ScNiO3 (P4mm)

This crystal was built from ScFeO3 (P4mm; itself made from BiCoO3 by substitution) by replacing Fe by Ni.

The geometry is from PBEsol (VASP, 520 eV cutoff) under symmetry constraints. Single-point runs followed with PBE+U (GPAW; U = 4.0 eV on Fe 3d, U = 6.2 eV on Ni 3d). Values from the machine-learned potential MACE-MPA-0 follow a separate relaxation.

Computing times, on virtual CPUs of a shared server
Method | k-points | One run
PBEsol (VASP) | 10×10×7 | not given
PBE+U (GPAW) | 10×10×7 | 6.2 min on 2 CPUs
r2SCAN (Quantum ESPRESSO) | 10×10×7 | not given
MACE-MPA-0 | n/a | under 1 s on 1 CPU
One run is the wall time to compute the 5-atom cell from scratch, at fixed geometry with those k-points, plus any analysis of its bands, orbitals and charges, which differs between methods.

A machine-learned potential finds that this structure, once disturbed, distorts and gains at least 152 meV per atom. The density of states is a broadened average over interpolated bands, and can be 20% or more from the value at the Fermi level itself. The properties listed below are for a state with no moment on Ni.

data_ScNiO3
_symmetry_space_group_name_H-M 'P4mm'
_symmetry_Int_Tables_number 99
_cell_length_a 3.548
_cell_length_b 3.548
_cell_length_c 4.157
_cell_angle_alpha 90
_cell_angle_beta 90
_cell_angle_gamma 90
loop_
_atom_site_label
_atom_site_fract_x
_atom_site_fract_y
_atom_site_fract_z
O1 0 0.5 0.7174
O2 0.5 0.5 0.1631
Sc1 0 0 0.0042
Ni1 0.5 0.5 0.6264

Property | Method and value
Formation energy (eV/atom) | PBEsol gives −1.919
Volume per atom (Å³) | PBEsol gives 10.46, MACE-MPA-0 gives 11.89
Density of states at E_F (states/eV per atom) | PBEsol gives 0.31, PBE+U gives 0.19

It has no band gap in PBEsol, and the states at the Fermi level are mainly Ni d and O p.

At 0 K, MACE-MPA-0 finds it unstable, with imaginary vibration at the zone centre (down to 129i cm⁻¹).